Crystal record: VMoSiGe3 (Cm)

This crystal was derived from MoGe2 (I4/mmm) by making a 2 + 2 superlattice of Mo and V (110) planes, then replacing 25% of the Ge by Si in an ordered pattern.

We optimised the atoms and lattice with plane-wave r2SCAN in our DFT code, keeping the symmetry. For comparison we relaxed it with PBEsol (our DFT code) and the machine-learned potential PET-OMat-S.

Computing times, on virtual CPUs of a shared AMD EPYC server
Method | k-points | One run
r2SCAN (our DFT code) | 7×7×3 | 2.1 min on 1 CPU
PBEsol (our DFT code) | 7×7×3 | 91 s on 1 CPU
rSCAN (VASP) | 7×7×3 | not given
PET-OMat-S | n/a | under 1 s on 1 CPU
One run is the wall time to compute the 12-atom cell from scratch, at fixed geometry with those k-points, plus any analysis of its bands, orbitals and charges, which differs between methods.

The density of states is a broadened average over interpolated bands, and can be 20% or more from the value at the Fermi level itself.

Formation energy (eV/atom): r2SCAN gives −0.154, PBEsol gives −0.301, PET-OMat-S gives −0.182
Volume per atom (Å³): r2SCAN gives 14.32, PBEsol gives 14.15, PET-OMat-S gives 14.66
Bulk modulus (GPa): r2SCAN gives 170, PBEsol gives 173, PET-OMat-S gives 151
Density of states within 0.4 eV of E_F (states/eV per atom): r2SCAN gives 0.34, PBEsol gives 0.35

It has no band gap in r2SCAN, and the states at the Fermi level are mainly V d and Mo d.

At 0 K, PBEsol finds no imaginary vibration at the zone centre. Its r2SCAN energy of mixing from VMoGe4 and VMoSi4 in the Cmme structure is +22 meV/atom.

The crystal is monoclinic (Cm). Its primitive cell in POSCAR format:
VMoSiGe3
1.0
4.6128 0 0
-2.3064 4.0443 -0.0034
0 -0.0077 9.2118
Ge Si V Mo
6 2 2 2
Direct
0.3369 0.6739 0.0026
0.8364 0.6729 0.2434
0.8357 0.6713 0.7576
0.6644 0.3289 0.4968
0.1635 0.3269 0.2514
0.1645 0.329 0.7488
0.3409 0.6819 0.4974
0.657 0.314 0.0022
0.0012 0.0023 0.0011
0.5 0.0001 0.249
0.9994 0.9988 0.5002
0.5 0.0001 0.7497